Relaxed structures: MgV2Cl6

One point defect at a time was put into MgV2Cl6: Cl vacancy (next to 2 Mg and 1 V); V vacancy. The perfect cell has 27 atoms. Its lattice was held, and the atoms relaxed.

A neutral Cl vacancy (next to 2 Mg and 1 V) in MgV2Cl6 (C2/m), 27-atom cell, spin-polarized, not the ground state, relaxed in r2SCAN+D3(BJ):
26
Lattice="-2.6967 0 8.0605 6.5244 -5.4272 0.4859 6.5244 5.4272 0.4859" pbc="T T T"
Mg 6.522 -1.809 0.498
Cl 8.205 -3.602 0.893
Cl 8.205 -0.016 0.893
Cl 8.175 3.618 0.855
Cl -0.414 -0.013 2.406
Cl 6.111 1.822 2.892
Cl 6.107 -1.809 2.958
Cl 2.903 -0.003 3.242
V 7.775 -3.611 3.349
V 7.775 -0.007 3.349
V 7.773 3.618 3.314
Cl 9.426 -1.809 3.732
Cl 9.428 1.812 3.728
Cl 0.895 -1.809 5.291
Cl 0.926 1.825 5.339
V 2.559 -3.618 5.702
V 2.559 0 5.702
Cl 7.45 -0.016 5.825
V 2.615 3.618 5.838
Cl 4.213 -1.809 6.092
Cl 4.259 1.781 6.067
Cl 10.783 0.028 6.553
Cl 2.154 -3.639 8.152
Cl 2.154 0.021 8.152
Mg 3.859 -5.412 8.49
Mg 3.859 1.794 8.49

A neutral Cl vacancy (next to 2 Mg and 1 V) in MgV2Cl6 (C2/m), 27-atom cell, spin-polarized, not the ground state, relaxed in rVV10:
26
Lattice="-2.6019 0 8.091 6.4669 -5.4896 0.5452 6.4669 5.4896 0.5452" pbc="T T T"
Mg 6.465 -1.83 0.557
Cl 8.119 3.66 0.925
Cl 8.165 -3.641 0.957
Cl 8.165 -0.019 0.957
Cl -0.411 -0.01 2.438
Cl 6.055 -1.83 3.041
Cl 6.056 1.84 2.983
Cl 2.916 -0.004 3.286
V 7.73 -3.652 3.433
V 7.73 -0.008 3.433
V 7.723 3.66 3.405
Cl 9.39 -1.83 3.802
Cl 9.383 1.834 3.831
Cl 0.916 -1.83 5.343
Cl 0.95 1.849 5.384
V 2.584 -3.66 5.766
V 2.584 0 5.766
Cl 7.416 -0.019 5.929
V 2.635 3.66 5.888
Cl 4.284 1.807 6.141
Cl 4.245 -1.83 6.156
Cl 10.751 0.023 6.686
Cl 2.176 -3.678 8.236
Cl 2.176 0.018 8.236
Mg 3.898 -5.465 8.588
Mg 3.898 1.805 8.588

A neutral V vacancy in MgV2Cl6 (C2/m), 27-atom cell, spin-polarized, not the ground state, relaxed in r2SCAN+D3(BJ):
26
Lattice="-2.6967 0 8.0605 6.5244 -5.4272 0.4859 6.5244 5.4272 0.4859" pbc="T T T"
Mg 6.493 -1.809 0.515
Cl 8.233 3.618 0.888
Cl 8.138 -3.614 0.951
Cl 8.138 -0.004 0.951
Cl -0.325 0.016 2.476
V 1.288 -1.809 2.825
Cl 6.111 -1.809 3.026
Cl 6.199 1.793 2.962
Cl 2.944 0.016 3.246
V 7.804 -3.587 3.398
V 7.804 -0.031 3.398
Cl 9.357 -1.809 3.603
Cl 9.468 1.793 3.732
Cl 0.924 1.679 5.234
Cl 0.962 -1.809 5.277
V 2.56 0.061 5.709
Cl 7.448 0.13 5.72
Cl 4.17 -1.809 6.088
Cl 4.272 1.631 6.084
V 9.084 1.748 6.195
Cl 10.797 0.178 6.569
Cl 2.12 -3.608 8.131
Cl 2.12 -0.01 8.131
Cl 2.169 3.618 8.254
Mg 3.78 1.879 8.446
Mg 3.78 5.357 8.446

A neutral V vacancy in MgV2Cl6 (C2/m), 27-atom cell, spin-polarized, not the ground state, relaxed in rVV10:
26
Lattice="-2.6019 0 8.091 6.4669 -5.4896 0.5452 6.4669 5.4896 0.5452" pbc="T T T"
Mg 6.447 -1.83 0.574
Cl 8.094 -3.659 1.018
Cl 8.094 -0.001 1.018
Cl 8.188 3.66 0.963
Cl -0.323 0.009 2.504
Cl 6.144 1.821 3.049
Cl 6.055 -1.83 3.112
Cl 2.959 0.008 3.282
V 7.758 3.66 3.401
V 7.756 -3.628 3.491
V 7.756 -0.032 3.491
Cl 9.319 -1.83 3.705
Cl 9.426 1.821 3.828
Cl 0.969 -1.83 5.321
Cl 0.947 1.7 5.29
V 2.587 0.056 5.772
Cl 7.414 0.13 5.835
Cl 4.305 1.652 6.144
Cl 4.216 -1.83 6.157
V 9.054 1.774 6.317
Cl 10.772 0.178 6.689
Cl 2.148 -3.647 8.215
Cl 2.148 -0.013 8.215
Cl 2.198 3.66 8.327
Mg 3.814 1.902 8.524
Mg 3.814 5.417 8.524
